Relaxed structures: TaHfC2

One point defect at a time was put into TaHfC2: C vacancy (next to 2 Hf and 3 Ta); C vacancy (next to 3 Hf and 2 Ta); Hf vacancy. The perfect cell has 32 atoms. Its lattice was held, and the atoms relaxed.

A neutral C vacancy (next to 2 Hf and 3 Ta) in TaHfC2 (P-6m2), 32-atom cell, relaxed in PBE (VASP):
{"group": "P-6m2", "cell": {"a": 7.553, "c": 9.02}, "sites": [["C", "1b", 0, 0, 0.5], ["C", "2i", "2/3", "1/3", 0.248], ["C", "3j", 0.0092, 0.5046, 0], ["C", "3k", 0.0011, 0.5005, 0.5], ["C", "6n", 0.1654, 0.3308, 0.2465], ["Hf", "2g", 0, 0, 0.2562], ["Hf", "6n", 0.0004, 0.5002, 0.2506], ["Ta", "1e", "2/3", "1/3", 0], ["Ta", "1f", "2/3", "1/3", 0.5], ["Ta", "3j", 0.1677, 0.3354, 0], ["Ta", "3k", 0.1671, 0.3343, 0.5]]}

A neutral C vacancy (next to 3 Hf and 2 Ta) in TaHfC2 (P-6m2), 32-atom cell, relaxed in PBE (VASP):
{"group": "P-6m2", "cell": {"a": 7.553, "c": 9.02}, "sites": [["C", "1b", 0, 0, 0.5], ["C", "2h", "1/3", "2/3", 0.2489], ["C", "3j", 0.5041, 0.0083, 0], ["C", "3k", 0.5001, 0.0002, 0.5], ["C", "6n", 0.3301, 0.165, 0.2485], ["Hf", "1c", "1/3", "2/3", 0], ["Hf", "1d", "1/3", "2/3", 0.5], ["Hf", "3j", 0.3237, 0.1618, 0], ["Hf", "3k", 0.3374, 0.1687, 0.5], ["Ta", "2g", 0, 0, 0.2654], ["Ta", "6n", 0.5003, 0.0006, 0.2495]]}

A neutral Hf vacancy in TaHfC2 (P-6m2), 32-atom cell, relaxed in PBE (VASP):
{"group": "P-6m2", "cell": {"a": 7.553, "c": 9.02}, "sites": [["C", "1e", "2/3", "1/3", 0], ["C", "1f", "2/3", "1/3", 0.5], ["C", "2g", 0, 0, 0.2484], ["C", "3j", 0.1665, 0.3331, 0], ["C", "3k", 0.1692, 0.3385, 0.5], ["C", "6n", 0.5008, 0.0016, 0.2512], ["Hf", "1a", 0, 0, 0], ["Hf", "3j", 0.0027, 0.5014, 0], ["Hf", "3k", 0.5007, 0.0013, 0.5], ["Ta", "2i", "2/3", "1/3", 0.2497], ["Ta", "6n", 0.1638, 0.3275, 0.2596]]}
